Crystal record: Mg2Sn3O5 (I-4m2)

Mg2Sn3O5 was built from Mg2Zn3O5 (I-4m2; itself made from ZnO by substitution) by replacing Zn by Sn.

How was it computed?
PBEsol: plane-wave DFT (VASP), gave the structure
MACE-MPA-0: machine-learned potential, relaxed for itself

Computing times, on virtual CPUs of a shared server
Method | k-points | One run
PBEsol (VASP) | 10×10×10 | 2.8 min on 4 CPUs
SCAN (VASP) | 10×10×10 | 16 min on 6 CPUs
MACE-MPA-0 | n/a | under 1 s on 1 CPU
One run is the wall time to compute the 10-atom cell from scratch, at fixed geometry with those k-points, plus any analysis of its bands, orbitals and charges, which differs between methods.

An atom moved by 0.8 Å as the cell relaxed, so its bonds may not be those that it was built with. The cell's proportions changed by 36% as it relaxed. A machine-learned potential finds that this structure, once disturbed, distorts and gains at least 18 meV per atom.

Where are the atoms?
data_Mg2Sn3O5
_symmetry_space_group_name_H-M 'I-4m2'
_symmetry_Int_Tables_number 119
_cell_length_a 3.248
_cell_length_b 3.248
_cell_length_c 30.941
_cell_angle_alpha 90
_cell_angle_beta 90
_cell_angle_gamma 90
loop_
_atom_site_label
_atom_site_fract_x
_atom_site_fract_y
_atom_site_fract_z
O1 0 0.5 0.177
O2 0.5 0 0.0375
O3 0.5 0 0.25
Mg1 0 0 0.2868
Sn1 0 0 0.1257
Sn2 0 0 0.5

Mg has 4 O at 1.97 to 1.98 Å.

What does the calculation predict?
Property | PBEsol | MACE-MPA-0
Formation energy (eV/atom) | −1.646 | −1.736
Volume per atom (Å³) | 16.32 | 17.97

It has no band gap in PBEsol.

What is known of its stability?
At 0 K, MACE-MPA-0 finds a vibration that is very soft or unstable.